Relaxed structures: HfOsAs

One point defect at a time was put into HfOsAs: Hf vacancy; Os vacancy. The perfect cell has 27 atoms. Its lattice was held, and the atoms relaxed.

HfOsAs (P31m), relaxed in PBEsol:
{"group": "P31m", "cell": {"a": 6.509, "c": 3.93}, "sites": [["As", "1a", 0, 0, 0.0003], ["As", "2b", "1/3", "2/3", 0.4998], ["Hf", "3c", 0, 0.4203, 0.9998], ["Os", "3c", 0, 0.7544, 0.5003]]}

A neutral Hf vacancy in HfOsAs (P31m), 27-atom cell, relaxed in PBEsol:
26
Lattice="6.509 0 3.9303 -3.2545 5.637 3.9303 -3.2545 -5.637 3.9303" pbc="T T T"
Os -0.8 -1.405 1.779
Os 1.616 -0.01 1.779
Os -0.784 1.357 2.167
Hf -1.802 -3.155 3.891
Hf 1.326 -2.297 3.873
Hf -2.755 0.009 3.887
Hf 3.633 -0.017 3.891
Hf 1.37 2.39 3.887
As -0.011 0.02 3.972
Hf -1.905 3.3 3.984
As -3.345 -1.904 5.802
As 3.322 1.945 5.802
As 0.056 -3.691 5.929
As 3.169 -1.894 5.929
Os -0.848 -1.341 5.88
Os 1.586 0.064 5.88
As -3.24 1.846 5.885
As 0.021 3.729 5.885
Os -4.908 -0.002 6.134
Os 2.456 4.25 6.134
Os -0.794 1.375 6.181
As 3.041 -5.267 7.814
Hf -2.629 -0.038 7.869
Hf 1.347 2.258 7.869
As 0.283 -0.49 7.976
Os -0.772 1.337 9.448

A neutral Os vacancy in HfOsAs (P31m), 27-atom cell, relaxed in PBEsol:
26
Lattice="6.509 0 3.9303 -3.2545 5.637 3.9303 -3.2545 -5.637 3.9303" pbc="T T T"
As -0.084 0.145 0.184
Os -0.788 -1.429 1.964
Os 1.631 -0.032 1.964
As -0.037 0.064 3.782
Hf -1.841 -3.233 3.93
Hf 1.345 -2.33 3.933
Hf 3.72 -0.022 3.93
Hf -1.95 3.377 3.918
Hf -2.789 -0.042 3.996
Hf 1.431 2.394 3.996
Os -0.804 1.392 5.692
As 0.018 -3.781 5.888
As -3.255 -2.026 5.916
As 3.266 -1.906 5.888
Os -0.774 -1.384 5.924
Os -4.896 -0.053 5.92
Os 1.586 -0.022 5.924
As 3.382 1.806 5.916
As -3.261 1.883 5.87
As 0 3.766 5.87
Os 2.494 4.214 5.92
Os 2.477 -4.29 6.016
Hf 1.34 -2.321 7.849
Hf -2.734 -0.014 7.786
Hf 1.379 2.361 7.786
As -0.057 0.099 7.868
